CdZn3SSe3 (R3m)

The starting structure is that of CdZn3Se4 (P-43m), with 1/4 of the Se replaced by S in one ordered arrangement.

How was it computed?
The geometry is from r2SCAN (VASP, 450 eV cutoff) under symmetry constraints. Single-point runs followed with the hybrid PBE0@PBE (GPAW). Values from LDA (VASP) and the machine-learned potential SevenNet-l3i5 follow a separate relaxation.

Computing times, on virtual CPUs of a shared server
Method | k-points | One run
r2SCAN (VASP) | 5×5×5 | not given
r2SCAN (GPAW) | 5×5×5 | 8.5 min on 8 CPUs
LDA (VASP) | 5×5×5 | not given
revTPSS (VASP) | 5×5×5 | not given
PBE0@PBE (GPAW) | 3×3×3 | 2.7 min on 2 CPUs
SevenNet-l3i5 | n/a | under 1 s on 1 CPU
One run is the wall time to compute the 8-atom cell from scratch, at fixed geometry with those k-points, plus any analysis of its bands, orbitals and charges, which differs between methods.

The formation energy's elemental references include the S8 molecule.

Where are the atoms?
data_CdZn3SSe3
_symmetry_space_group_name_H-M 'R3m'
_symmetry_Int_Tables_number 160
_cell_length_a 8.07
_cell_length_b 8.07
_cell_length_c 9.922
_cell_angle_alpha 90
_cell_angle_beta 90
_cell_angle_gamma 120
loop_
_atom_site_label
_atom_site_fract_x
_atom_site_fract_y
_atom_site_fract_z
S1 0 0 0.7382
Zn1 0.5048 0.0097 0.0016
Se1 0.1746 0.3493 0.0876
Cd1 0 0 0.9943

Zn has 1 S at 2.37 and 3 Se at 2.45 to 2.47 Å; Cd has 1 S at 2.54 and 3 Se at 2.61 Å.

What is known of its stability?
At 0 K, LDA finds no imaginary vibration at the zone centre.

What does the calculation predict?
Property | Method and value
Band gap (eV) | r2SCAN gives 1.68, PBE0@PBE gives 2.82, LDA gives 1.10
Formation energy (eV/atom) | r2SCAN gives −0.830, LDA gives −0.664, SevenNet-l3i5 gives −0.698
Volume per atom (Å³) | r2SCAN gives 23.32, LDA gives 22.21, SevenNet-l3i5 gives 24.24
Bulk modulus (GPa) | LDA gives 71, SevenNet-l3i5 gives 56
Harmonic-mean electron mass (m_e) | r2SCAN gives 0.133, LDA gives 0.097
Harmonic-mean hole mass (m_e) | r2SCAN gives 0.32, LDA gives 0.24

In r2SCAN the gap is direct; the valence edge is mainly Se p; the conduction edge is mainly Zn s and Se s.